Orthorhombic YIn2N3 from first principles

YIn2N3 was built from YSc2N3 (Cmc21; itself made from YAl2N3 by substitution) by replacing Sc by In.

We optimised the atoms and lattice with plane-wave PBE, keeping the symmetry. We then ran the hybrid B3LYP on the result. For comparison we relaxed it with the machine-learned potential PET-MAD-S 1.6.

Computing times, on virtual CPUs of a shared Intel Xeon (Granite Rapids) server
Method | k-points | One run
PBE | 4×4×5 | 73 s on 1 CPU
r2SCAN | 4×4×5 | 33 s on 1 CPU
B3LYP | 3×3×3 | 5.3 min on 1 CPU
PET-MAD-S 1.6 | n/a | under 1 s on 1 CPU
One run is the wall time to compute the 12-atom cell from scratch, at fixed geometry with those k-points, plus any analysis of its bands, orbitals and charges, which differs between methods.

The B3LYP k-mesh misses a band edge, which was reached by a step of 0.54 eV along the PBE bands.

Property | Method and value
Band gap (eV) | PBE gives 0.53, B3LYP gives 1.79
Formation energy (eV/atom) | PBE gives −0.383, PET-MAD-S 1.6 gives −0.648
Volume per atom (Å³) | PBE gives 15.90, PET-MAD-S 1.6 gives 15.54
Bulk modulus (GPa) | PET-MAD-S 1.6 gives 139
Harmonic-mean electron mass (m_e) | PBE gives 0.215
Harmonic-mean hole mass (m_e) | PBE gives 0.67

In PBE the gap is indirect; the valence edge is mainly N p.

At 0 K, PET-MAD-S 1.6 finds no imaginary vibration in a supercell of 24 atoms.

The crystal is orthorhombic (Cmcm). Its primitive cell in extended XYZ format, in Å:
12
Lattice="-3.3375 5.8024 0 3.3375 5.8024 0 0 0 -4.9277" pbc="T T T"
N 1.056 1.988 -2.125
N 1.056 9.617 -2.125
N -1.056 9.617 -4.589
N -1.056 1.988 -4.589
N 1.109 5.802 -2.125
N -1.109 5.802 -4.589
In -2.207 7.756 -4.589
In -2.207 3.849 -4.589
In 2.207 3.849 -2.125
In 2.207 7.756 -2.125
Y 1.187 5.802 -4.589
Y -1.187 5.802 -2.126